Relaxed structures: Y3GaN4

In Y3GaN4 at 8 GPa, every N atom was replaced by P, As or Sb. Each began in the structure of Y3GaN4, and the atoms and the lattice relaxed at 8 GPa within its symmetry.

Y3GaP4 (P3m1), at 8 GPa, relaxed in PBE (VASP):
{"group": "P3m1", "cell": {"a": 4.528, "c": 10.826}, "sites": [["Ga", "1b", "1/3", "2/3", 0.4699], ["P", "1b", "1/3", "2/3", 0.2252], ["P", "1b", "1/3", "2/3", 0.7149], ["P", "1c", "2/3", "1/3", 0.47], ["P", "1c", "2/3", "1/3", 0.97], ["Y", "1b", "1/3", "2/3", 0.97], ["Y", "1c", "2/3", "1/3", 0.2221], ["Y", "1c", "2/3", "1/3", 0.7179]]}

Y3GaAs4 (P3m1), at 8 GPa, relaxed in PBE (VASP):
{"group": "P3m1", "cell": {"a": 4.649, "c": 11.181}, "sites": [["As", "1b", "1/3", "2/3", 0.2222], ["As", "1b", "1/3", "2/3", 0.7183], ["As", "1c", "2/3", "1/3", 0.4695], ["As", "1c", "2/3", "1/3", 0.9696], ["Ga", "1b", "1/3", "2/3", 0.4714], ["Y", "1b", "1/3", "2/3", 0.97], ["Y", "1c", "2/3", "1/3", 0.2197], ["Y", "1c", "2/3", "1/3", 0.7193]]}

Y3GaSb4 (P3m1), at 8 GPa, relaxed in PBE (VASP):
{"group": "P3m1", "cell": {"a": 4.877, "c": 11.964}, "sites": [["Ga", "1b", "1/3", "2/3", 0.511], ["Sb", "1b", "1/3", "2/3", 0.2398], ["Sb", "1b", "1/3", "2/3", 0.7375], ["Sb", "1c", "2/3", "1/3", 0.4484], ["Sb", "1c", "2/3", "1/3", 0.9503], ["Y", "1b", "1/3", "2/3", 0.9823], ["Y", "1c", "2/3", "1/3", 0.1955], ["Y", "1c", "2/3", "1/3", 0.6952]]}
